Relaxed structures: AuAg4In

Films of AuAg4In with (11-20) faces were cut to different thicknesses. Each has the bulk's composition, and bare surfaces. The in-plane lattice was held at the bulk's, and all atoms relaxed.

AuAg4In (P3m1), relaxed in r2SCAN:
{"group": "P3m1", "cell": {"a": 2.993, "c": 14.18}, "sites": [["Ag", "1a", 0, 0, 0.2463], ["Ag", "1c", "2/3", "1/3", 0.0839], ["Ag", "1c", "2/3", "1/3", 0.4093], ["Ag", "1c", "2/3", "1/3", 0.7567], ["Au", "1a", 0, 0, 0.9202], ["In", "1a", 0, 0, 0.5836]]}

AuAg4In (P3m1), relaxed in PBEsol:
{"group": "P3m1", "cell": {"a": 2.958, "c": 13.995}, "sites": [["Ag", "1a", 0, 0, 0.2466], ["Ag", "1c", "2/3", "1/3", 0.084], ["Ag", "1c", "2/3", "1/3", 0.41], ["Ag", "1c", "2/3", "1/3", 0.7559], ["Au", "1a", 0, 0, 0.9201], ["In", "1a", 0, 0, 0.5834]]}

The (11-20) surface of AuAg4In (P3m1), 4.4 Å film, relaxed in r2SCAN:
18
Lattice="14.1745 0 0 0 5.1838 0 0 0 15.9636" pbc="T T F"
In 5.884 2.71 6.132
Ag 10.649 2.637 6.61
Au 1.175 2.656 6.592
Ag 3.493 4.236 6.587
Ag 8.285 4.215 6.605
Ag 13.032 4.237 6.598
Ag 10.668 0.015 7.982
Au 1.178 0.071 7.982
In 5.875 0.173 7.982
Ag 3.511 1.692 7.982
Ag 8.298 1.663 7.982
Ag 13.005 1.658 7.982
Ag 10.649 2.637 9.353
Au 1.175 2.656 9.372
Ag 3.493 4.236 9.377
Ag 8.285 4.215 9.358
Ag 13.032 4.237 9.366
In 5.884 2.71 9.831

The (11-20) surface of AuAg4In (P3m1), 4.4 Å film, relaxed in PBEsol:
18
Lattice="13.9973 0 0 0 5.1231 0 0 0 15.9636" pbc="T T F"
In 5.817 2.666 6.178
Au 1.163 2.623 6.612
Ag 10.51 2.603 6.628
Ag 3.458 4.193 6.601
Ag 8.181 4.182 6.617
Ag 12.86 4.188 6.618
Ag 10.525 0.017 7.982
Au 1.162 0.066 7.982
In 5.809 0.15 7.982
Ag 12.838 1.64 7.982
Ag 3.477 1.673 7.982
Ag 8.187 1.655 7.982
Ag 10.51 2.603 9.336
Ag 8.181 4.182 9.346
Ag 12.86 4.188 9.346
Au 1.163 2.623 9.352
Ag 3.458 4.193 9.363
In 5.817 2.666 9.786

The (11-20) surface of AuAg4In (P3m1), 5.9 Å film, relaxed in r2SCAN:
24
Lattice="14.1745 0 0 0 5.1838 0 0 0 17.4455" pbc="T T F"
In 5.937 2.652 6.057
Ag 10.619 2.61 6.72
Ag 3.572 4.2 6.656
Ag 8.295 4.211 6.691
Ag 12.943 4.204 6.715
Au 1.179 2.807 6.981
Au 1.187 0.212 7.419
In 5.901 0.073 7.799
Ag 10.62 0.004 7.92
Ag 12.973 1.629 7.909
Ag 3.575 1.662 7.896
Ag 8.246 1.655 7.884
Ag 10.62 2.596 9.525
Ag 12.973 4.221 9.536
Ag 3.575 4.254 9.549
In 5.901 2.665 9.646
Ag 8.246 4.247 9.561
Au 1.187 2.804 10.027
Au 1.179 0.215 10.465
Ag 10.619 0.018 10.726
Ag 12.943 1.613 10.731
Ag 3.572 1.608 10.79
Ag 8.295 1.619 10.754
In 5.937 0.06 11.389

The (11-20) surface of AuAg4In (P3m1), 5.9 Å film, relaxed in PBEsol:
24
Lattice="13.9973 0 0 0 5.1231 0 0 0 17.4455" pbc="T T F"
In 5.843 2.652 6.143
Ag 10.497 2.595 6.732
Ag 3.488 4.179 6.658
Ag 8.189 4.178 6.709
Ag 12.815 4.167 6.718
Au 1.167 2.674 6.842
Au 1.173 0.105 7.748
In 5.818 0.096 7.8
Ag 10.498 0.012 7.931
Ag 12.82 1.629 7.933
Ag 3.523 1.676 7.92
Ag 8.152 1.653 7.902
Ag 10.498 2.574 9.515
Ag 3.523 4.237 9.526
Ag 8.152 4.214 9.544
Ag 12.82 4.19 9.512
In 5.818 2.657 9.645
Au 1.173 2.667 9.697
Au 1.167 0.113 10.604
Ag 10.497 0.034 10.714
Ag 8.189 1.616 10.736
Ag 12.815 1.605 10.728
Ag 3.488 1.617 10.787
In 5.843 0.09 11.302

The (11-20) surface of AuAg4In (P3m1), 7.4 Å film, relaxed in r2SCAN:
30
Lattice="14.1745 0 0 0 5.1838 0 0 0 18.9273" pbc="T T F"
In 6.009 2.738 6.035
Ag 3.596 4.184 6.638
Ag 8.375 4.259 6.635
Ag 10.622 2.583 6.675
Ag 12.901 4.211 6.663
Au 1.168 2.776 6.763
Au 1.162 0.151 7.478
In 5.933 0.154 7.701
Ag 3.564 1.663 7.958
Ag 8.287 1.719 7.982
Ag 12.946 1.654 7.965
Ag 10.652 5.18 8.008
Au 1.162 2.136 9.464
Ag 10.658 2.587 9.464
In 5.808 2.751 9.464
Ag 3.098 4.297 9.464
Ag 8.248 4.331 9.464
Ag 13.212 4.295 9.464
Ag 8.287 1.719 10.946
Ag 10.652 5.18 10.92
Ag 3.564 1.663 10.97
Ag 12.946 1.654 10.962
In 5.933 0.154 11.226
Au 1.162 0.151 11.449
Au 1.168 2.776 12.164
Ag 10.622 2.583 12.253
Ag 3.596 4.184 12.289
Ag 12.901 4.211 12.264
Ag 8.375 4.259 12.292
In 6.009 2.738 12.892

The (11-20) surface of AuAg4In (P3m1), 7.4 Å film, relaxed in PBEsol:
30
Lattice="13.9973 0 0 0 5.1231 0 0 0 18.9273" pbc="T T F"
In 5.851 2.695 6.096
Ag 3.44 4.163 6.636
Au 1.143 2.631 6.745
Ag 10.513 2.587 6.718
Ag 8.234 4.173 6.671
Ag 12.825 4.176 6.709
In 5.821 0.116 7.693
Au 1.159 0.051 7.941
Ag 10.509 0.01 8.002
Ag 12.816 1.642 8.003
Ag 3.504 1.679 7.966
Ag 8.175 1.673 7.98
Au 1.18 2.534 9.464
Ag 10.499 2.542 9.464
In 5.822 2.634 9.464
Ag 12.84 4.25 9.464
Ag 3.492 4.292 9.464
Ag 8.149 4.278 9.464
Ag 10.509 0.01 10.925
Ag 12.816 1.642 10.924
Ag 8.175 1.673 10.948
Au 1.159 0.051 10.986
Ag 3.504 1.679 10.962
In 5.821 0.116 11.234
Au 1.143 2.631 12.183
Ag 10.513 2.587 12.21
Ag 12.825 4.176 12.218
Ag 3.44 4.163 12.292
Ag 8.234 4.173 12.256
In 5.851 2.695 12.831

The (11-20) surface of AuAg4In (P3m1), 8.9 Å film, relaxed in r2SCAN:
36
Lattice="14.1745 0 0 0 5.1838 0 0 0 20.4091" pbc="T T F"
In 5.895 2.782 5.971
Ag 3.449 4.227 6.621
Ag 10.665 2.611 6.72
Ag 8.346 4.188 6.701
Ag 12.981 4.238 6.717
Au 1.141 2.704 6.817
In 5.884 0.176 7.52
Au 1.167 0.089 7.921
Ag 8.297 1.647 7.937
Ag 3.534 1.694 7.929
Ag 10.653 0.006 8.006
Ag 12.972 1.65 7.999
In 5.916 2.659 9.386
Ag 10.627 2.568 9.507
Ag 3.577 4.322 9.482
Ag 8.282 4.317 9.524
Ag 12.98 4.271 9.519
Au 1.206 2.504 9.604
Au 1.206 5.096 10.805
Ag 3.577 1.73 10.927
Ag 8.282 1.725 10.885
Ag 12.98 1.679 10.89
Ag 10.627 5.16 10.902
In 5.916 0.067 11.024
Ag 10.653 2.598 12.404
Ag 12.972 4.242 12.41
Au 1.167 2.681 12.488
Ag 8.297 4.239 12.472
Ag 3.534 4.286 12.481
In 5.884 2.768 12.889
Au 1.141 0.112 13.592
Ag 10.665 0.019 13.689
Ag 8.346 1.596 13.708
Ag 12.981 1.646 13.692
Ag 3.449 1.635 13.788
In 5.895 0.191 14.438

The (11-20) surface of AuAg4In (P3m1), 8.9 Å film, relaxed in PBEsol:
36
Lattice="13.9973 0 0 0 5.1231 0 0 0 20.4091" pbc="T T F"
In 5.826 2.726 6.013
Ag 8.24 4.146 6.726
Ag 3.411 4.172 6.66
Au 1.129 2.645 6.828
Ag 10.53 2.581 6.758
Ag 12.823 4.186 6.759
In 5.815 0.148 7.582
Ag 3.495 1.671 7.949
Ag 10.517 0.007 8.035
Au 1.153 0.065 7.972
Ag 8.185 1.637 7.965
Ag 12.814 1.633 8.03
In 5.839 2.628 9.386
Ag 10.488 2.545 9.512
Ag 12.819 4.233 9.529
Ag 3.534 4.287 9.491
Ag 8.167 4.278 9.524
Au 1.191 2.519 9.585
Au 1.191 5.081 10.824
Ag 3.534 1.725 10.918
Ag 8.167 1.717 10.885
Ag 12.819 1.671 10.88
Ag 10.488 5.107 10.897
In 5.839 0.067 11.023
Au 1.153 2.627 12.437
Ag 10.517 2.569 12.374
Ag 8.185 4.198 12.444
Ag 12.814 4.194 12.379
Ag 3.495 4.233 12.46
In 5.815 2.71 12.827
Au 1.129 0.083 13.581
Ag 10.53 0.02 13.651
Ag 3.411 1.611 13.749
Ag 8.24 1.585 13.683
Ag 12.823 1.624 13.65
In 5.826 0.164 14.396
